Relaxed structures: Pt2Si3

A uniaxial stress strained Pt2Si3 along [1-100]. Positive strain is tensile. The atoms and the rest of the lattice relaxed, so that the only stress is the imposed one.

Pt2Si3 (P63/mmc), -1% uniaxial strain along [1-100], relaxed in PBE (VASP):
{"group": "Cmcm", "cell": {"a": 3.966, "b": 6.754, "c": 12.102}, "sites": [["Pt", "8f", 0, 0.3326, 0.6372], ["Si", "4c", 0, 0.0037, 0.25], ["Si", "8f", 0, 0.3315, 0.0651]]}

Pt2Si3 (P63/mmc), +1% uniaxial strain along [1-100], relaxed in PBE (VASP):
{"group": "Cmcm", "cell": {"a": 3.908, "b": 6.89, "c": 12.084}, "sites": [["Pt", "8f", 0, 0.3328, 0.137], ["Si", "4c", 0, 0.0031, 0.25], ["Si", "8f", 0, 0.3362, 0.5654]]}

Pt2Si3 (P63/mmc), +2% uniaxial strain along [1-100], relaxed in PBE (VASP):
{"group": "Cmcm", "cell": {"a": 3.881, "b": 6.958, "c": 12.075}, "sites": [["Pt", "8f", 0, 0.3335, 0.1369], ["Si", "4c", 0, 0.0066, 0.25], ["Si", "8f", 0, 0.3378, 0.5657]]}

Pt2Si3 (P63/mmc), +2% uniaxial strain along [1-100], other dimensions held, relaxed in PBE (VASP):
{"group": "Cmcm", "cell": {"a": 3.939, "b": 6.958, "c": 12.092}, "sites": [["Pt", "8f", 0, 0.3325, 0.1366], ["Si", "4c", 0, 0.0034, 0.25], ["Si", "8f", 0, 0.3366, 0.5661]]}
